Relaxed structures: Sr2ZnSi2O7

In Sr2ZnSi2O7, one Zn atom in 4 was replaced by Mg, In or Sb. All runs used one cell of 48 atoms, in which the atoms and the lattice relaxed.

Sr2ZnSi2O7 (P-421m), relaxed in r2SCAN+D3(BJ)-ATM:
{"group": "P-42_1m", "cell": {"a": 7.98, "c": 5.154}, "sites": [["O", "2c", 0, 0.5, 0.8395], ["O", "4e", 0.1399, 0.6399, 0.2572], ["O", "8f", 0.0798, 0.81, 0.8001], ["Si", "4e", 0.139, 0.639, 0.9469], ["Sr", "4e", 0.1652, 0.3348, 0.4932], ["Zn", "2a", 0, 0, 0]]}

Mg substituting for Zn in Sr2ZnSi2O7 (P-421m), 1 in 4, relaxed in HSE06:
{"group": "I-4", "cell": {"a": 11.339, "c": 10.36}, "sites": [["Mg", "2a", 0, 0, 0], ["O", "8g", 0.0552, 0.8645, 0.5993], ["O", "8g", 0.0553, 0.865, 0.0984], ["O", "8g", 0.0554, 0.6353, 0.0994], ["O", "8g", 0.0555, 0.6354, 0.5993], ["O", "8g", 0.11, 0.7504, 0.8729], ["O", "8g", 0.1105, 0.75, 0.3727], ["O", "8g", 0.2498, 0.25, 0.4189], ["Si", "8g", 0.1114, 0.7502, 0.0274], ["Si", "8g", 0.1116, 0.75, 0.527], ["Sr", "8g", 0.0834, 0.2502, 0.2465], ["Sr", "8g", 0.0841, 0.2504, 0.7462], ["Zn", "2b", 0, 0, 0.5], ["Zn", "4f", 0, 0.5, 0]]}

Mg substituting for Zn in Sr2ZnSi2O7 (P-421m), 1 in 4, relaxed in PBEsol:
{"group": "I-4", "cell": {"a": 11.297, "c": 10.296}, "sites": [["Mg", "2a", 0, 0, 0], ["O", "8g", 0.0535, 0.8651, 0.6009], ["O", "8g", 0.0546, 0.6341, 0.101], ["O", "8g", 0.0548, 0.6345, 0.6013], ["O", "8g", 0.0549, 0.8653, 0.1005], ["O", "8g", 0.1101, 0.7507, 0.8709], ["O", "8g", 0.1105, 0.7497, 0.3705], ["O", "8g", 0.2491, 0.2497, 0.4176], ["Si", "8g", 0.1105, 0.75, 0.5267], ["Si", "8g", 0.1109, 0.7498, 0.0272], ["Sr", "8g", 0.0839, 0.2505, 0.2465], ["Sr", "8g", 0.0851, 0.2506, 0.7464], ["Zn", "2b", 0, 0, 0.5], ["Zn", "4f", 0, 0.5, 0.5004]]}

Mg substituting for Zn in Sr2ZnSi2O7 (P-421m), 1 in 4, relaxed in r2SCAN:
{"group": "I-4", "cell": {"a": 11.32, "c": 10.335}, "sites": [["Mg", "2a", 0, 0, 0], ["O", "8g", 0.0548, 0.8648, 0.5995], ["O", "8g", 0.0553, 0.8651, 0.0987], ["O", "8g", 0.0554, 0.6348, 0.0996], ["O", "8g", 0.0555, 0.635, 0.5996], ["O", "8g", 0.1101, 0.7503, 0.872], ["O", "8g", 0.1104, 0.7499, 0.3718], ["O", "8g", 0.2495, 0.2499, 0.4194], ["Si", "8g", 0.1112, 0.75, 0.5266], ["Si", "8g", 0.1112, 0.75, 0.0271], ["Sr", "8g", 0.0841, 0.2504, 0.2466], ["Sr", "8g", 0.0849, 0.2506, 0.7463], ["Zn", "2b", 0, 0, 0.5], ["Zn", "4f", 0, 0.5, 0.5001]]}

Mg substituting for Zn in Sr2ZnSi2O7 (P-421m), 1 in 4, relaxed in r2SCAN+D3(BJ)-ATM:
{"group": "I-4", "cell": {"a": 11.289, "c": 10.304}, "sites": [["Mg", "2a", 0, 0, 0], ["O", "8g", 0.0547, 0.865, 0.6], ["O", "8g", 0.0552, 0.8653, 0.0992], ["O", "8g", 0.0552, 0.6346, 0.1001], ["O", "8g", 0.0553, 0.6348, 0.6001], ["O", "8g", 0.1098, 0.7503, 0.8718], ["O", "8g", 0.1102, 0.7499, 0.3715], ["O", "8g", 0.2495, 0.2499, 0.4194], ["Si", "8g", 0.111, 0.7501, 0.5267], ["Si", "8g", 0.111, 0.75, 0.0271], ["Sr", "8g", 0.0844, 0.2503, 0.2466], ["Sr", "8g", 0.0852, 0.2505, 0.7463], ["Zn", "2b", 0, 0, 0.5], ["Zn", "4f", 0, 0.5, 0.5001]]}

In substituting for Zn in Sr2ZnSi2O7 (P-421m), 1 in 4, spin-polarized, relaxed in HSE06:
{"group": "I-4", "cell": {"a": 11.474, "c": 10.39}, "sites": [["In", "2a", 0, 0, 0], ["O", "8g", 0.0394, 0.8576, 0.5936], ["O", "8g", 0.0607, 0.6287, 0.0975], ["O", "8g", 0.0611, 0.6325, 0.604], ["O", "8g", 0.0684, 0.8534, 0.1091], ["O", "8g", 0.1078, 0.74, 0.3739], ["O", "8g", 0.1138, 0.7487, 0.8754], ["O", "8g", 0.237, 0.2433, 0.4189], ["Si", "8g", 0.1068, 0.7486, 0.5275], ["Si", "8g", 0.1196, 0.7419, 0.0289], ["Sr", "8g", 0.0798, 0.2583, 0.2437], ["Sr", "8g", 0.0866, 0.2543, 0.7476], ["Zn", "2b", 0, 0, 0.5], ["Zn", "4f", 0, 0.5, 0.506]]}

In substituting for Zn in Sr2ZnSi2O7 (P-421m), 1 in 4, spin-polarized, relaxed in PBEsol:
{"group": "I-4", "cell": {"a": 11.419, "c": 10.329}, "sites": [["In", "2a", 0, 0, 0], ["O", "8g", 0.0381, 0.8583, 0.5951], ["O", "8g", 0.0592, 0.6286, 0.0987], ["O", "8g", 0.0597, 0.6318, 0.6056], ["O", "8g", 0.0677, 0.8551, 0.1113], ["O", "8g", 0.1081, 0.74, 0.3714], ["O", "8g", 0.1135, 0.7502, 0.8729], ["O", "8g", 0.2372, 0.2434, 0.4178], ["Si", "8g", 0.1059, 0.7485, 0.5269], ["Si", "8g", 0.1185, 0.7427, 0.0283], ["Sr", "8g", 0.0808, 0.2579, 0.2437], ["Sr", "8g", 0.0873, 0.2543, 0.7478], ["Zn", "2b", 0, 0, 0.5], ["Zn", "4f", 0, 0.5, 0.5061]]}

In substituting for Zn in Sr2ZnSi2O7 (P-421m), 1 in 4, spin-polarized, relaxed in r2SCAN:
{"group": "I-4", "cell": {"a": 11.452, "c": 10.36}, "sites": [["In", "2a", 0, 0, 0], ["O", "8g", 0.0408, 0.8589, 0.5948], ["O", "8g", 0.0601, 0.6285, 0.0978], ["O", "8g", 0.0603, 0.6328, 0.6036], ["O", "8g", 0.0678, 0.8538, 0.1095], ["O", "8g", 0.1082, 0.7416, 0.3728], ["O", "8g", 0.1132, 0.749, 0.8742], ["O", "8g", 0.2376, 0.2438, 0.4194], ["Si", "8g", 0.1069, 0.7491, 0.5271], ["Si", "8g", 0.1187, 0.742, 0.0285], ["Sr", "8g", 0.0808, 0.2569, 0.2441], ["Sr", "8g", 0.0873, 0.2538, 0.7476], ["Zn", "2b", 0, 0, 0.5], ["Zn", "4f", 0, 0.5, 0.506]]}

In substituting for Zn in Sr2ZnSi2O7 (P-421m), 1 in 4, spin-polarized, relaxed in r2SCAN+D3(BJ)-ATM:
{"group": "I-4", "cell": {"a": 11.421, "c": 10.326}, "sites": [["In", "2a", 0, 0, 0], ["O", "8g", 0.0412, 0.8594, 0.5957], ["O", "8g", 0.0597, 0.6285, 0.0982], ["O", "8g", 0.0599, 0.6328, 0.604], ["O", "8g", 0.0677, 0.8542, 0.1102], ["O", "8g", 0.1081, 0.7421, 0.3725], ["O", "8g", 0.1129, 0.7494, 0.874], ["O", "8g", 0.2378, 0.244, 0.4193], ["Si", "8g", 0.1068, 0.7492, 0.5272], ["Si", "8g", 0.1184, 0.7422, 0.0286], ["Sr", "8g", 0.0812, 0.2564, 0.2442], ["Sr", "8g", 0.0875, 0.2536, 0.7476], ["Zn", "2b", 0, 0, 0.5], ["Zn", "4f", 0, 0.5, 0.506]]}

Sb substituting for Zn in Sr2ZnSi2O7 (P-421m), 1 in 4, spin-polarized, relaxed in HSE06:
{"group": "I-4", "cell": {"a": 11.592, "c": 10.329}, "sites": [["O", "8g", 0.0268, 0.8524, 0.5875], ["O", "8g", 0.0657, 0.6316, 0.6023], ["O", "8g", 0.0659, 0.6235, 0.0965], ["O", "8g", 0.0778, 0.8456, 0.0931], ["O", "8g", 0.1059, 0.7368, 0.3704], ["O", "8g", 0.1214, 0.7353, 0.8686], ["O", "8g", 0.225, 0.237, 0.4219], ["Sb", "2a", 0, 0, 0], ["Si", "8g", 0.1029, 0.7494, 0.5249], ["Si", "8g", 0.1284, 0.7308, 0.0227], ["Sr", "8g", 0.0764, 0.2628, 0.2379], ["Sr", "8g", 0.086, 0.2549, 0.7525], ["Zn", "2b", 0, 0, 0.5], ["Zn", "4f", 0, 0.5, 0.5095]]}

Sb substituting for Zn in Sr2ZnSi2O7 (P-421m), 1 in 4, spin-polarized, relaxed in PBEsol:
{"group": "I-4", "cell": {"a": 11.535, "c": 10.276}, "sites": [["O", "8g", 0.0216, 0.8516, 0.5865], ["O", "8g", 0.0649, 0.6305, 0.6048], ["O", "8g", 0.0651, 0.6228, 0.0973], ["O", "8g", 0.0793, 0.8465, 0.0965], ["O", "8g", 0.106, 0.7349, 0.3681], ["O", "8g", 0.1216, 0.7378, 0.8668], ["O", "8g", 0.2231, 0.2355, 0.4206], ["Sb", "2a", 0, 0, 0], ["Si", "8g", 0.101, 0.7489, 0.5241], ["Si", "8g", 0.1288, 0.7309, 0.0226], ["Sr", "8g", 0.0767, 0.2627, 0.2368], ["Sr", "8g", 0.0873, 0.2554, 0.7531], ["Zn", "2b", 0, 0, 0.5], ["Zn", "4f", 0, 0.5, 0.5102]]}

Sb substituting for Zn in Sr2ZnSi2O7 (P-421m), 1 in 4, spin-polarized, relaxed in r2SCAN:
{"group": "I-4", "cell": {"a": 11.572, "c": 10.296}, "sites": [["O", "8g", 0.0263, 0.853, 0.5878], ["O", "8g", 0.0652, 0.6317, 0.6023], ["O", "8g", 0.0656, 0.6231, 0.0964], ["O", "8g", 0.0783, 0.8455, 0.0938], ["O", "8g", 0.1061, 0.7379, 0.3691], ["O", "8g", 0.1213, 0.7364, 0.8675], ["O", "8g", 0.2246, 0.2368, 0.4222], ["Sb", "2a", 0, 0, 0], ["Si", "8g", 0.1025, 0.7498, 0.5244], ["Si", "8g", 0.1283, 0.7305, 0.0223], ["Sr", "8g", 0.0774, 0.2612, 0.2371], ["Sr", "8g", 0.0867, 0.2542, 0.7532], ["Zn", "2b", 0, 0, 0.5], ["Zn", "4f", 0, 0.5, 0.51]]}

Sb substituting for Zn in Sr2ZnSi2O7 (P-421m), 1 in 4, spin-polarized, relaxed in r2SCAN+D3(BJ)-ATM:
{"group": "I-4", "cell": {"a": 11.541, "c": 10.261}, "sites": [["O", "8g", 0.0264, 0.8535, 0.5887], ["O", "8g", 0.0649, 0.6318, 0.6027], ["O", "8g", 0.0653, 0.6229, 0.0968], ["O", "8g", 0.0782, 0.8457, 0.0943], ["O", "8g", 0.1059, 0.7384, 0.3689], ["O", "8g", 0.1212, 0.7368, 0.8671], ["O", "8g", 0.2244, 0.2368, 0.4221], ["Sb", "2a", 0, 0, 0], ["Si", "8g", 0.1022, 0.75, 0.5245], ["Si", "8g", 0.1282, 0.7304, 0.0223], ["Sr", "8g", 0.0777, 0.2606, 0.237], ["Sr", "8g", 0.0869, 0.2539, 0.7534], ["Zn", "2b", 0, 0, 0.5], ["Zn", "4f", 0, 0.5, 0.5102]]}
